Computed properties of Ti2Pd2InBi (I-42d)

The starting structure is a calculated one from the Open Quantum Materials Database.

The geometry is from r2SCAN (VASP, 450 eV cutoff) under symmetry constraints. Single-point runs followed with the hybrid HSE06 (VASP). Values from PBEsol (VASP) and the machine-learned potential SevenNet-0+D3(BJ) follow a separate relaxation.

Computing times, on virtual CPUs of a shared Intel Xeon server
Method | k-points | One run
r2SCAN (VASP) | 5×5×5 | not given
r2SCAN (GPAW) | 5×5×5 | 33 min on 8 CPUs
PBEsol (VASP) | 5×5×5 | not given
MS1 (VASP) | 5×5×5 | not given
HSE06 (VASP) | 3×3×3 | not given
sX-LDA (VASP) | 3×3×3 | not given
SevenNet-0+D3(BJ) | n/a | under 1 s on 1 CPU
One run is the wall time to compute the 12-atom cell from scratch, at fixed geometry with those k-points, plus any analysis of its bands, orbitals and charges, which differs between methods.

Spin-orbit coupling is left out of the properties listed below, though the crystal holds Bi.

Property | Method and value
Band gap (eV) | r2SCAN gives 0.49, HSE06 gives 0.66, PBEsol gives 0.43
Formation energy (eV/atom) | r2SCAN gives −0.468, PBEsol gives −0.419, SevenNet-0+D3(BJ) gives −0.376
Volume per atom (Å³) | r2SCAN gives 20.35, PBEsol gives 19.88, SevenNet-0+D3(BJ) gives 20.05
Bulk modulus (GPa) | PBEsol gives 121, SevenNet-0+D3(BJ) gives 120
Harmonic-mean hole mass (m_e) | r2SCAN gives 0.89, PBEsol gives 0.94
Shear modulus (GPa) | PBEsol gives 43, SevenNet-0+D3(BJ) gives 12
Debye temperature from elasticity (K) | PBEsol gives 272, SevenNet-0+D3(BJ) gives 145
Highest TO phonon at Γ (cm⁻¹) | PBEsol gives 232, SevenNet-0+D3(BJ) gives 219

In r2SCAN the gap is direct; the valence edge is mainly Ti d; the conduction edge is mainly Ti d and Pd d.

At 0 K, PBEsol finds no imaginary vibration at the zone centre.

Tetragonal, I-42d (No. 122), with a = 6.242 Å, c = 12.534 Å
Ti 8c (0, 0, 0.2439)
Pd 8d (1/4, 0.254, 0.3750)
In 4a (0, 0, 0)
Bi 4b (0, 0, 1/2)